Relaxed structures: SnO

In a sheet of SnO, every Sn atom was replaced by Mg, Ni, Ge or Pb. Each began in the structure of SnO, and the atoms and the in-plane lattice relaxed within its symmetry.

A sheet of SnO, relaxed in PBEsol (Quantum ESPRESSO):
4
Lattice="3.794 0 0 0 3.794 0 0 0 15.3197" pbc="T T F"
Sn 1.897 0 6.487
O 0 0 7.66
O 1.897 1.897 7.66
Sn 0 1.897 8.833

A sheet of SnO, relaxed in rSCAN (GPAW):
4
Lattice="3.7575 0 0 0 3.7575 0 0 0 15.3197" pbc="T T F"
Sn 1.879 0 6.486
O 0 0 7.66
O 1.879 1.879 7.66
Sn 0 1.879 8.834

A sheet of NiO, spin-polarized, relaxed in r2SCAN (VASP):
4
Lattice="3.8201 0 0 0 3.8201 0 0 0 15.2007" pbc="T T F"
O 0 0 7.6
Ni 1.91 0 7.6
Ni 0 1.91 7.6
O 1.91 1.91 7.6

A sheet of GeO, unstable to distortion according to a learned potential, relaxed in r2SCAN (VASP):
4
Lattice="3.5461 0 0 0 3.5461 0 0 0 15.1606" pbc="T T F"
Ge 1.773 0 6.524
O 0 0 7.58
O 1.773 1.773 7.58
Ge 0 1.773 8.636

A sheet of PbO, relaxed in r2SCAN (VASP):
4
Lattice="3.9711 0 0 0 3.9711 0 0 0 15.4215" pbc="T T F"
Pb 1.986 0 6.506
O 0 0 7.711
O 1.986 1.986 7.711
Pb 0 1.986 8.915

A sheet of PbO, relaxed in rSCAN (GPAW):
4
Lattice="3.9453 0 0 0 3.9453 0 0 0 15.4215" pbc="T T F"
Pb 1.973 0 6.507
O 0 0 7.711
O 1.973 1.973 7.711
Pb 0 1.973 8.915

A sheet of PbO, held on the lattice of SnO, relaxed in r2SCAN (VASP):
4
Lattice="3.7771 0 0 0 3.7771 0 0 0 15.3197" pbc="T T F"
Pb 1.889 0 6.387
O 0 0 7.66
O 1.889 1.889 7.66
Pb 0 1.889 8.933
